Relaxed structures: TiPdGe

Biaxial strain was applied to TiPdGe in the (0001) plane. Positive strain is tensile. The atoms and the rest of the lattice relaxed, so that the only stress is the imposed one.

TiPdGe (P-62m), relaxed in rev-vdW-DF2 (CP2K):
{"group": "P-62m", "cell": {"a": 6.649, "c": 3.713}, "sites": [["Ge", "1a", 0, 0, 0], ["Ge", "2d", "1/3", "2/3", 0.5], ["Pd", "3g", 0, 0.7399, 0.5], ["Ti", "3f", 0, 0.4116, 0]]}

TiPdGe (P-62m), +1.2% biaxial strain in the (0001) plane, relaxed in r2SCAN (our DFT code):
{"group": "P-62m", "cell": {"a": 6.672, "c": 3.657}, "sites": [["Ge", "1a", 0, 0, 0], ["Ge", "2d", "1/3", "2/3", 0.5], ["Pd", "3g", 0, 0.738, 0.5], ["Ti", "3f", 0, 0.4094, 0]]}

TiPdGe (P-62m), +1.2% biaxial strain in the (0001) plane, relaxed in PBEsol (our DFT code):
{"group": "P-62m", "cell": {"a": 6.632, "c": 3.625}, "sites": [["Ge", "1a", 0, 0, 0], ["Ge", "2d", "1/3", "2/3", 0.5], ["Pd", "3g", 0, 0.7389, 0.5], ["Ti", "3f", 0, 0.41, 0]]}

TiPdGe (P-62m), +1.2% biaxial strain in the (0001) plane, relaxed in LDA (VASP):
{"group": "P-62m", "cell": {"a": 6.595, "c": 3.594}, "sites": [["Ge", "1a", 0, 0, 0], ["Ge", "2d", "1/3", "2/3", 0.5], ["Pd", "3g", 0, 0.7384, 0.5], ["Ti", "3f", 0, 0.4095, 0]]}

TiPdGe (P-62m), +1.2% biaxial strain in the (0001) plane, relaxed in r2SCAN-L (VASP):
{"group": "P-62m", "cell": {"a": 6.734, "c": 3.64}, "sites": [["Ge", "1a", 0, 0, 0], ["Ge", "2d", "1/3", "2/3", 0.5], ["Pd", "3g", 0, 0.7363, 0.5], ["Ti", "3f", 0, 0.4081, 0]]}

TiPdGe (P-62m), +2.4% biaxial strain in the (0001) plane, relaxed in r2SCAN (our DFT code):
{"group": "P-62m", "cell": {"a": 6.751, "c": 3.596}, "sites": [["Ge", "1a", 0, 0, 0], ["Ge", "2d", "1/3", "2/3", 0.5], ["Pd", "3g", 0, 0.7352, 0.5], ["Ti", "3f", 0, 0.4072, 0]]}

TiPdGe (P-62m), +2.4% biaxial strain in the (0001) plane, relaxed in PBEsol (our DFT code):
{"group": "P-62m", "cell": {"a": 6.71, "c": 3.56}, "sites": [["Ge", "1a", 0, 0, 0], ["Ge", "2d", "1/3", "2/3", 0.5], ["Pd", "3g", 0, 0.7357, 0.5], ["Ti", "3f", 0, 0.4074, 0]]}

TiPdGe (P-62m), +2.4% biaxial strain in the (0001) plane, relaxed in LDA (VASP):
{"group": "P-62m", "cell": {"a": 6.673, "c": 3.529}, "sites": [["Ge", "1a", 0, 0, 0], ["Ge", "2d", "1/3", "2/3", 0.5], ["Pd", "3g", 0, 0.7352, 0.5], ["Ti", "3f", 0, 0.407, 0]]}

TiPdGe (P-62m), +2.4% biaxial strain in the (0001) plane, relaxed in r2SCAN-L (VASP):
{"group": "P-62m", "cell": {"a": 6.814, "c": 3.575}, "sites": [["Ge", "1a", 0, 0, 0], ["Ge", "2d", "1/3", "2/3", 0.5], ["Pd", "3g", 0, 0.7331, 0.5], ["Ti", "3f", 0, 0.4055, 0]]}

TiPdGe (P-62m), +3.6% biaxial strain in the (0001) plane, relaxed in r2SCAN (our DFT code):
{"group": "P-62m", "cell": {"a": 6.83, "c": 3.531}, "sites": [["Ge", "1a", 0, 0, 0], ["Ge", "2d", "1/3", "2/3", 0.5], ["Pd", "3g", 0, 0.7318, 0.5], ["Ti", "3f", 0, 0.4048, 0]]}

TiPdGe (P-62m), +3.6% biaxial strain in the (0001) plane, relaxed in PBEsol (our DFT code):
{"group": "P-62m", "cell": {"a": 6.789, "c": 3.493}, "sites": [["Ge", "1a", 0, 0, 0], ["Ge", "2d", "1/3", "2/3", 0.5], ["Pd", "3g", 0, 0.7321, 0.5], ["Ti", "3f", 0, 0.4047, 0]]}

TiPdGe (P-62m), +3.6% biaxial strain in the (0001) plane, relaxed in LDA (VASP):
{"group": "P-62m", "cell": {"a": 6.751, "c": 3.462}, "sites": [["Ge", "1a", 0, 0, 0], ["Ge", "2d", "1/3", "2/3", 0.5], ["Pd", "3g", 0, 0.7315, 0.5], ["Ti", "3f", 0, 0.4045, 0]]}

TiPdGe (P-62m), +3.6% biaxial strain in the (0001) plane, relaxed in r2SCAN-L (VASP):
{"group": "P-62m", "cell": {"a": 6.894, "c": 3.509}, "sites": [["Ge", "1a", 0, 0, 0], ["Ge", "2d", "1/3", "2/3", 0.5], ["Pd", "3g", 0, 0.7294, 0.5], ["Ti", "3f", 0, 0.4032, 0]]}

TiPdGe (P-62m), +3.6% biaxial strain in the (0001) plane, relaxed in HSE06 (our DFT code):
{"group": "P-62m", "cell": {"a": 6.837, "c": 3.498}, "sites": [["Ge", "1a", 0, 0, 0], ["Ge", "2d", "1/3", "2/3", 0.5], ["Pd", "3g", 0, 0.7308, 0.5], ["Ti", "3f", 0, 0.4046, 0]]}

TiPdGe (P-62m), +3.6% biaxial strain in the (0001) plane, relaxed in rev-vdW-DF2 (CP2K):
{"group": "P-62m", "cell": {"a": 6.888, "c": 3.517}, "sites": [["Ge", "1a", 0, 0, 0], ["Ge", "2d", "1/3", "2/3", 0.5], ["Pd", "3g", 0, 0.7298, 0.5], ["Ti", "3f", 0, 0.4037, 0]]}

TiPdGe (P-62m), +3.6% biaxial strain in the (0001) plane, other dimensions held, relaxed in r2SCAN (our DFT code):
{"group": "P-62m", "cell": {"a": 6.83, "c": 3.716}, "sites": [["Ge", "1a", 0, 0, 0], ["Ge", "2d", "1/3", "2/3", 0.5], ["Pd", "3g", 0, 0.7359, 0.5], ["Ti", "3f", 0, 0.4085, 0]]}

TiPdGe (P-62m), +3.6% biaxial strain in the (0001) plane, other dimensions held, relaxed in PBEsol (our DFT code):
{"group": "P-62m", "cell": {"a": 6.789, "c": 3.687}, "sites": [["Ge", "1a", 0, 0, 0], ["Ge", "2d", "1/3", "2/3", 0.5], ["Pd", "3g", 0, 0.7372, 0.5], ["Ti", "3f", 0, 0.4092, 0]]}

TiPdGe (P-62m), +3.6% biaxial strain in the (0001) plane, other dimensions held, relaxed in LDA (VASP):
{"group": "P-62m", "cell": {"a": 6.751, "c": 3.659}, "sites": [["Ge", "1a", 0, 0, 0], ["Ge", "2d", "1/3", "2/3", 0.5], ["Pd", "3g", 0, 0.7369, 0.5], ["Ti", "3f", 0, 0.4088, 0]]}

TiPdGe (P-62m), +3.6% biaxial strain in the (0001) plane, other dimensions held, relaxed in r2SCAN-L (VASP):
{"group": "P-62m", "cell": {"a": 6.894, "c": 3.702}, "sites": [["Ge", "1a", 0, 0, 0], ["Ge", "2d", "1/3", "2/3", 0.5], ["Pd", "3g", 0, 0.734, 0.5], ["Ti", "3f", 0, 0.407, 0]]}
